Relaxed structures: Mn2Co2Ni5

In Mn2Co2Ni5, a fraction x of the Co atoms was replaced by Ir. Every composition used one cell of 9 atoms with 2 of these sites, and the atoms and the lattice relaxed.

Mn2Co2Ni5 (C2/m), spin-polarized, relaxed in r2SCAN (VASP):
{"group": "C2/m", "cell": {"a": 10.791, "b": 3.508, "c": 5.675, "beta": 108.25}, "sites": [["Co", "4i", 0.1202, 0, 0.6751], ["Mn", "4i", 0.0582, 0.5, 0.3237], ["Ni", "2a", 0, 0, 0], ["Ni", "4i", 0.1677, 0.5, 0.9942], ["Ni", "4i", 0.2234, 0, 0.3288]]}

Mn2CoIrNi5 (Cm), spin-polarized, relaxed in PBEsol (VASP):
{"group": "Cm", "cell": {"a": 10.708, "b": 3.485, "c": 5.644, "beta": 108.18}, "sites": [["Co", "2a", 0.3838, 0.5, 0.3228], ["Ir", "2a", 0.1104, 0, 0.6654], ["Mn", "2a", 0.0553, 0.5, 0.3252], ["Mn", "2a", 0.4411, 0, 0.6715], ["Ni", "2a", 0, 0, 0.0036], ["Ni", "2a", 0.1693, 0.5, 0.0093], ["Ni", "2a", 0.2248, 0, 0.3335], ["Ni", "2a", 0.2819, 0.5, 0.6658], ["Ni", "2a", 0.3334, 0, 0.0029]]}

Mn2Ir2Ni5 (C2/m), spin-polarized, relaxed in PBEsol (VASP):
{"group": "C2/m", "cell": {"a": 10.864, "b": 3.526, "c": 5.691, "beta": 107.73}, "sites": [["Ir", "4i", 0.1129, 0, 0.6726], ["Mn", "4i", 0.0584, 0.5, 0.3291], ["Ni", "2a", 0, 0, 0], ["Ni", "4i", 0.1682, 0.5, 0.0072], ["Ni", "4i", 0.22, 0, 0.3321]]}
